Computed properties of Ba2Hf2N3H3 (P-4m2)

Ba2Hf2N3H3 was derived from Ba2Zr2N3F3 (Pm; itself made from PbTiO3 by substitution) by replacing Zr by Hf, then replacing F by H.

How was it computed?
Structure relaxed by PBE in the program VASP. Also run on that structure: the hybrid HSE06@PBE (GPAW). Relaxed separately: the machine-learned potential PET-MAD-S 1.6.

Computing times, on virtual CPUs of a shared server
Method | k-points | One run
PBE (VASP) | 6×6×3 | not given
LAK (VASP) | 6×6×3 | not given
HSE06@PBE (GPAW) | 3×3×2 | 1.9 min on 2 CPUs
PET-MAD-S 1.6 | n/a | under 1 s on 1 CPU
One run is the wall time to compute the 10-atom cell from scratch, at fixed geometry with those k-points, plus any analysis of its bands, orbitals and charges, which differs between methods.

The HSE06@PBE k-mesh misses a band edge, which was reached by a step of 0.53 eV along the PBE bands. In PBE, the valence edge lies off the points of symmetry and was only roughly located, which at times puts the hole mass 10% or more off.

Where are the atoms?
data_Ba2Hf2N3H3
_symmetry_space_group_name_H-M 'P-4m2'
_symmetry_Int_Tables_number 115
_cell_length_a 4.184
_cell_length_b 4.184
_cell_length_c 8.69
_cell_angle_alpha 90
_cell_angle_beta 90
_cell_angle_gamma 90
loop_
_atom_site_label
_atom_site_fract_x
_atom_site_fract_y
_atom_site_fract_z
N1 0 0.5 0.2322
N2 0 0 0.5
H1 0 0 0
H2 0.5 0 0.2383
Hf1 0 0 0.2661
Ba1 0.5 0.5 0
Ba2 0.5 0.5 0.5

What does the calculation predict?
Property | Method and value
Band gap (eV) | PBE gives 1.36, HSE06@PBE gives 2.45
Formation energy (eV/atom) | PBE gives −0.925, PET-MAD-S 1.6 gives −1.114
Volume per atom (Å³) | PBE gives 15.21, PET-MAD-S 1.6 gives 14.95
Bulk modulus (GPa) | PET-MAD-S 1.6 gives 105
Harmonic-mean electron mass (m_e) | PBE gives 0.386
Harmonic-mean hole mass (m_e) | PBE gives 0.67

In PBE the gap is indirect; the valence edge is mainly N p; the conduction edge is mainly Hf d.

What is known of its stability?
At 0 K, PET-MAD-S 1.6 finds no imaginary vibration in a supercell of 40 atoms.